Relaxed structures: FeSb2

In FeSb2, every Fe atom was replaced by V, Mn or Co. Each began in the structure of FeSb2, and the atoms and the lattice relaxed within its symmetry.

FeSb2 (I4/mcm), spin-polarized, relaxed in AM05 (VASP):
{"group": "I4/mcm", "cell": {"a": 6.398, "c": 5.539}, "sites": [["Fe", "4a", 0, 0, 0.25], ["Sb", "8h", 0.1637, 0.3363, 0.5]]}

FeSb2 (I4/mcm), spin-polarized, relaxed in HSEsol (our DFT code):
{"group": "I4/mcm", "cell": {"a": 6.636, "c": 5.531}, "sites": [["Fe", "4a", 0, 0, 0.25], ["Sb", "8h", 0.1544, 0.3456, 0.5]]}

VSb2 (I4/mcm), relaxed in HSEsol (our DFT code):
{"group": "I4/mcm", "cell": {"a": 6.465, "c": 5.465}, "sites": [["Sb", "8h", 0.1557, 0.3443, 0.5], ["V", "4a", 0, 0, 0.25]]}

MnSb2 (I4/mcm), spin-polarized, relaxed in HSEsol (our DFT code):
{"group": "I4/mcm", "cell": {"a": 6.678, "c": 5.94}, "sites": [["Mn", "4a", 0, 0, 0.25], ["Sb", "8h", 0.152, 0.348, 0.5]]}

CoSb2 (I4/mcm), unstable to distortion according to a learned potential, relaxed in AM05 (VASP):
{"group": "I4/mcm", "cell": {"a": 6.291, "c": 5.629}, "sites": [["Co", "4a", 0, 0, 0.25], ["Sb", "8h", 0.1683, 0.3317, 0.5]]}

CoSb2 (I4/mcm), unstable to distortion according to a learned potential, relaxed in HSEsol (our DFT code):
{"group": "I4/mcm", "cell": {"a": 6.228, "c": 5.61}, "sites": [["Co", "4a", 0, 0, 0.25], ["Sb", "8h", 0.1696, 0.3304, 0.5]]}

VSb2 (I4/mcm), held on the lattice of FeSb2, relaxed in HSEsol (our DFT code):
{"group": "I4/mcm", "cell": {"a": 6.636, "c": 5.534}, "sites": [["Sb", "8h", 0.1553, 0.3447, 0.5], ["V", "4a", 0, 0, 0.25]]}
